Relaxed structures: ZrPt6Cu

One point defect at a time was put into ZrPt6Cu: Zr vacancy; Pt-on-Zr antisite; Cu-on-Pt antisite (next to 4 Cu and 8 Pt). The perfect cell has 32 atoms. Its lattice was held, and the atoms relaxed.

A neutral Zr vacancy in ZrPt6Cu (P4/mmm), 32-atom cell, relaxed in r2SCAN:
{"group": "I4/mmm", "cell": {"a": 7.916, "c": 15.675}, "sites": [["Cu", "4d", 0, 0.5, 0.25], ["Cu", "4e", 0, 0, 0.2496], ["Pt", "8f", 0.25, 0.25, 0.25], ["Pt", "8h", 0.244, 0.244, 0], ["Pt", "16n", 0, 0.2452, 0.1273], ["Pt", "16n", 0, 0.2503, 0.3718], ["Zr", "2b", 0, 0, 0.5], ["Zr", "4c", 0, 0.5, 0]]}

A neutral Zr vacancy in ZrPt6Cu (P4/mmm), 32-atom cell, relaxed in PBEsol:
{"group": "I4/mmm", "cell": {"a": 7.866, "c": 15.585}, "sites": [["Cu", "4d", 0, 0.5, 0.25], ["Cu", "4e", 0, 0, 0.2497], ["Pt", "8f", 0.25, 0.25, 0.25], ["Pt", "8h", 0.2442, 0.2442, 0], ["Pt", "16n", 0, 0.2453, 0.1272], ["Pt", "16n", 0, 0.2504, 0.3718], ["Zr", "2b", 0, 0, 0.5], ["Zr", "4c", 0, 0.5, 0]]}

A neutral Pt-on-Zr antisite in ZrPt6Cu (P4/mmm), 32-atom cell, relaxed in r2SCAN:
{"group": "I4/mmm", "cell": {"a": 7.916, "c": 15.675}, "sites": [["Cu", "4d", 0, 0.5, 0.25], ["Cu", "4e", 0, 0, 0.2503], ["Pt", "2a", 0, 0, 0], ["Pt", "8f", 0.25, 0.25, 0.25], ["Pt", "8h", 0.2491, 0.2491, 0.5], ["Pt", "16n", 0, 0.2478, 0.1276], ["Pt", "16n", 0, 0.2501, 0.3711], ["Zr", "2b", 0, 0, 0.5], ["Zr", "4c", 0, 0.5, 0]]}

A neutral Pt-on-Zr antisite in ZrPt6Cu (P4/mmm), 32-atom cell, relaxed in PBEsol:
{"group": "I4/mmm", "cell": {"a": 7.866, "c": 15.585}, "sites": [["Cu", "4d", 0, 0.5, 0.25], ["Cu", "4e", 0, 0, 0.2503], ["Pt", "2a", 0, 0, 0], ["Pt", "8f", 0.25, 0.25, 0.25], ["Pt", "8h", 0.2492, 0.2492, 0.5], ["Pt", "16n", 0, 0.2478, 0.1276], ["Pt", "16n", 0, 0.2501, 0.3712], ["Zr", "2b", 0, 0, 0.5], ["Zr", "4c", 0, 0.5, 0]]}

A neutral Cu-on-Pt antisite (next to 4 Cu and 8 Pt) in ZrPt6Cu (P4/mmm), 32-atom cell, relaxed in r2SCAN:
{"group": "I4/mmm", "cell": {"a": 7.916, "c": 15.675}, "sites": [["Cu", "2b", 0, 0, 0.5], ["Cu", "8h", 0.2484, 0.2484, 0.5], ["Pt", "2a", 0, 0, 0], ["Pt", "4c", 0, 0.5, 0], ["Pt", "4d", 0, 0.5, 0.25], ["Pt", "4e", 0, 0, 0.2506], ["Pt", "16n", 0, 0.2478, 0.38], ["Pt", "16n", 0, 0.2502, 0.121], ["Zr", "8f", 0.25, 0.25, 0.25]]}

A neutral Cu-on-Pt antisite (next to 4 Cu and 8 Pt) in ZrPt6Cu (P4/mmm), 32-atom cell, relaxed in PBEsol:
{"group": "I4/mmm", "cell": {"a": 7.866, "c": 15.585}, "sites": [["Cu", "2b", 0, 0, 0.5], ["Cu", "8h", 0.2486, 0.2486, 0.5], ["Pt", "2a", 0, 0, 0], ["Pt", "4c", 0, 0.5, 0], ["Pt", "4d", 0, 0.5, 0.25], ["Pt", "4e", 0, 0, 0.2506], ["Pt", "16n", 0, 0.248, 0.3799], ["Pt", "16n", 0, 0.2502, 0.1211], ["Zr", "8f", 0.25, 0.25, 0.25]]}
